Crystal record: In2HfN2 (R-3m)

In2HfN2 was derived from Sc2HfN2 (R-3m) by replacing Sc by In.

We optimised the atoms and lattice with plane-wave r2SCAN+D3(BJ) in our DFT code, keeping the symmetry. For comparison we relaxed it with the hybrid HSE06+D3(BJ) (our DFT code) and rVV10 (our DFT code).

Computing times, on virtual CPUs of a shared AMD EPYC server
Method | k-points | One run
r2SCAN+D3(BJ) (our DFT code) | 12×12×12 | 74 s on 1 CPU
r2SCAN+D3(BJ) (VASP) | 12×12×12 | not given
rVV10 (our DFT code) | 12×12×12 | 50 s on 1 CPU
r2SCAN+rVV10+SOC (our DFT code) | 12×12×12 | 99 s on 2 CPUs
M06-SX (VASP) | 7×7×7 | not given
HSE06+D3(BJ) (our DFT code) | 11×11×11 | 33 s on 12 CPUs
RPA@r2SCAN (VASP) | n/a | not given
One run is the wall time to compute the 5-atom cell from scratch, at fixed geometry with those k-points, plus any analysis of its bands, orbitals and charges, which differs between methods. The RPA's time for a cell covers about twenty starts of its program, on the primitive cell and several k-meshes, which count as one run.

HSE06+D3(BJ) (our DFT code): In tests on layered crystals, this functional made a layer's own lattice about 1% too small, and put the layers about 3% too close. A review of the runs doubts the band gap from HSE06+D3(BJ) (our DFT code), as the k-points may have missed a band edge, or a crossing of bands.

{"space_group": "R-3m (No. 166, hexagonal axes)", "abc_angstrom": [3.245, 3.245, 28.522], "angles": [90, 90, 120], "sites": [["N", "6c", 0, 0, 0.3741], ["In", "6c", 0, 0, 0.2319], ["Hf", "3a", 0, 0, 0]]}

Hf has 6 N at 2.20 Å; In has 3 N at 2.55 Å.

Property | r2SCAN+D3(BJ) | HSE06+D3(BJ) | rVV10
Band gap (eV) | 0.19 | 0.20 | 0.28
Formation energy (eV/atom) | −0.744 | −0.634 | −0.630
Volume per atom (Å³) | 17.34 | 16.13 | 18.20
Bulk modulus (GPa) | n/a | 65 | 50
Shear modulus (GPa) | n/a | 29 | 20
Highest TO phonon at Γ (cm⁻¹) | 598 | 611 | 557

The r2SCAN+D3(BJ) gap is so narrow that the bands may be crossed or inverted. In VASP, r2SCAN+D3(BJ) gives a formation energy of −0.806 eV/atom. Local-orbital LDA in the program SIESTA disagrees on the formation energy, giving −0.996 eV/atom.

At 0 K, r2SCAN+D3(BJ) finds no imaginary vibration at the zone centre. The RPA's numerical error is about 5 meV per atom in a crystal with a clear gap and 15 in one without, or at times three times that, so it doesn't resolve smaller differences. In RPA@r2SCAN (VASP), at the r2SCAN+D3(BJ) geometry, this crystal's formation energy from the elements is −0.634 eV/atom.